WTaCN (Pm)

This crystal was modelled from WMoCN (Pm; itself made from MoN by substitution) by replacing Mo by Ta.

Method
PBEsol: plane-wave DFT, gave the structure
MACE-MPA-0: machine-learned potential, relaxed for itself

Computing times, on virtual CPUs of a shared Intel Xeon (Granite Rapids) server
Method | k-points | One run
PBEsol | 7×12×3 | 3 min on 2 CPUs
r2SCAN | 7×12×3 | 3.2 min on 2 CPUs
MACE-MPA-0 | n/a | under 1 s on 1 CPU
One run is the wall time to compute the 16-atom cell from scratch, at fixed geometry with those k-points, plus any analysis of its bands, orbitals and charges, which differs between methods.

The density of states is a broadened average over interpolated bands, and can be 20% or more from the value at the Fermi level itself. The formation energy's elemental references include diamond-cubic C. The k-mesh alone can make changes of about 3% in the density of states, so its trend here is hardly resolved.

Structure
The crystal is monoclinic (Pm). Its primitive cell in fractional coordinates:
a, b, c = 5.04, 2.91, 11.499 Å; α, β, γ = 90°, 89.92°, 90°
C 0.6658 0 0.371
C 0.6653 0 0.1255
C 0.1692 0.5 0.3744
C 0.3307 0 0.8686
N 0.8363 0.5 0.6347
N 0.8331 0.5 0.8683
N 0.3309 0 0.6339
N 0.1657 0.5 0.1222
Ta 0.0011 0 0.2495
Ta 0.9995 0 0.499
Ta 0.4999 0.5 0.4988
Ta 0.5011 0.5 0.0002
W 0.0011 0 0.7519
W 0.0004 0 0.0005
W 0.502 0.5 0.2497
W 0.4979 0.5 0.7516

Properties
Property | Method and value
Formation energy (eV/atom) | PBEsol gives −0.547, MACE-MPA-0 gives −0.393
Volume per atom (Å³) | PBEsol gives 10.54, MACE-MPA-0 gives 10.68
Bulk modulus (GPa) | MACE-MPA-0 gives 351
Density of states within 0.4 eV of E_F (states/eV per atom) | PBEsol gives 0.28

It has no band gap in PBEsol, and the states at the Fermi level are mainly Ta d and W d.

Stability
At 0 K, MACE-MPA-0 finds no imaginary vibration in a supercell of 64 atoms.